Crystal record: Na2LiInBr6 (R3)

The starting structure is a calculated one from the Alexandria database (agm004955599).

How was it computed?
The geometry is from r2SCAN (our DFT code, 500 eV cutoff) under symmetry constraints. Single-point runs followed with the hybrid HSE06 (our DFT code). Values from PBEsol (our DFT code) follow a separate relaxation.

Computing times, on virtual CPUs of a shared AMD EPYC server
Method | k-points | One run
r2SCAN (our DFT code) | 4×4×4 | 48 s on 1 CPU
PBEsol (our DFT code) | 4×4×4 | 23 s on 1 CPU
r2SCAN+D3(BJ)-ATM (our DFT code) | 4×4×4 | 21 s on 1 CPU
TASK (GPAW) | 4×4×4 | not given
RS-DDH (VASP) | 3×3×3 | not given
HSE06 (our DFT code) | 3×3×3 | 48 s on 1 CPU
HSE06+BSE (VASP) | 4×4×4 | not given
One run is the wall time to compute the 10-atom cell from scratch, at fixed geometry with those k-points, plus any analysis of its bands, orbitals and charges, which differs between methods. One run of RS-DDH (VASP) leaves out the run for its permittivity. The time of a method with +BSE in its name includes its semilocal bands and screening, but not the run whose gap it borrows.

The formation energy's elemental references include the Br2 molecule.

Where are the atoms?
The crystal is trigonal (R3). Its primitive cell in extended XYZ format, in Å:
10
Lattice="3.4953 2.018 7.0081 -3.4953 2.018 7.0081 0 -4.0361 7.0081" pbc="T T T"
Li 0 0 17.385
Na 0 0 21.002
Na 0 0 10.514
Br 2.436 0.035 12.13
Br -1.188 -2.127 12.13
Br -1.248 2.092 12.13
Br -2.498 0.088 9.019
Br 1.325 2.119 9.019
Br 1.173 -2.207 9.019
In 0 0 3.655

What does the calculation predict?
Property | Method and value
Band gap (eV) | r2SCAN gives 3.46, HSE06 gives 4.10, PBEsol gives 2.90
Formation energy (eV/atom) | r2SCAN gives −1.582, PBEsol gives −1.398
Volume per atom (Å³) | r2SCAN gives 29.66, PBEsol gives 29.42
Mean static permittivity | r2SCAN gives 6.9, PBEsol gives 6.9
Bulk modulus (GPa) | PBEsol gives 12

In r2SCAN the gap is nearly direct; the valence edge is mainly Br p; the conduction edge is mainly In s and Br p. The hybrid RS-DDH in the program VASP disagrees on the band gap, giving 5.41 eV. Local-orbital LDA in the program SIESTA disagrees on the volume per atom, giving 26.80 Å³. Excitons were added by the Bethe-Salpeter equation (HSE06+BSE, in VASP), on PBEsol bands moved rigidly to the gap of HSE06. In tests, such excitons' binding energies lay up to 35% above those of published calculations. The ions are held still. In a polar crystal their screening weakens the real binding, at times severalfold if it is well under 1 eV. The equation's k-mesh and limited bands can put its refractive index 5% off, or 10% near the absorption edge. HSE06's gap is often 1 to 3 eV too narrow in a wide-gap crystal, and about 1 eV in a thin film, which puts the excitons too low by as much, and an index up to 15% too high. In HSE06+BSE, the lowest direct exciton's binding energy is 1.22 eV, the lowest bright exciton's energy is 3.21 eV and the mean refractive index at 589 nm is 2.02. The binding energy counts from the smallest direct gap, and that exciton is dark or weak.

What is known of its stability?
At 0 K, r2SCAN finds no imaginary vibration at the zone centre.